Computed properties of Hg3Sb (Pmmm)

Hg3Sb was derived from Ag3Sb (Pmm2) by replacing Ag by Hg.

The geometry is from PBEsol (VASP, 520 eV cutoff) under symmetry constraints. Values from the machine-learned potential PET-OMat-S and r2SCAN (VASP) follow a separate relaxation.

Computing times, on virtual CPUs of a shared server
Method | k-points | One run
PBEsol (VASP) | 12×8×7 | 96 s on 1 CPU
r2SCAN (VASP) | 12×8×7 | 4.6 min on 1 CPU
PET-OMat-S | n/a | under 1 s on 1 CPU
One run is the wall time to compute the 4-atom cell from scratch, at fixed geometry with those k-points, plus any analysis of its bands, orbitals and charges, which differs between methods.

An atom moved by 0.9 Å as the cell relaxed, so its bonds may not be those that it was built with. The cell's proportions changed by 22% as it relaxed. A machine-learned potential finds that this structure, once disturbed, distorts and gains at least 29 meV per atom. The density of states is a broadened average over interpolated bands, and can be 20% or more from the value at the Fermi level itself. PBEsol: This metal's shear constants change too much with the k-mesh or smearing to give. The Fermi velocity is from interpolated bands, which at times puts it 10 to 20% too low.

The crystal is orthorhombic (Pmmm). Its primitive cell in POSCAR format:
Hg3Sb
1.0
3.2557 0 0
0 5.897 0
0 0 5.2569
Hg Sb
3 1
Direct
0.5 0.5 0.67
0 0.5 0.1701
0.5 0 0.67
0 0 0.17

Property | PBEsol | PET-OMat-S | r2SCAN
Formation energy (eV/atom) | 0.031 | 0.078 | n/a
Volume per atom (Å³) | 25.23 | 28.42 | 26.82
Bulk modulus (GPa) | 47 | 31 | n/a
Density of states at E_F (states/eV per atom) | 0.38 | n/a | 0.34
Highest phonon at Γ (cm⁻¹) | 129 | 97 | n/a
Mean Fermi velocity (10⁵ m/s) | 10.9 | n/a | 11.4

It has no band gap in PBEsol, and the states at the Fermi level are mainly Hg p, Hg s and Sb p. Local-orbital LDA in the program SIESTA disagrees on the volume per atom, giving 22.82 Å³.

At 0 K, PET-OMat-S finds it unstable, with imaginary vibration in a supercell of 64 atoms (down to 61i cm⁻¹). In PBEsol it is unstable against its elements.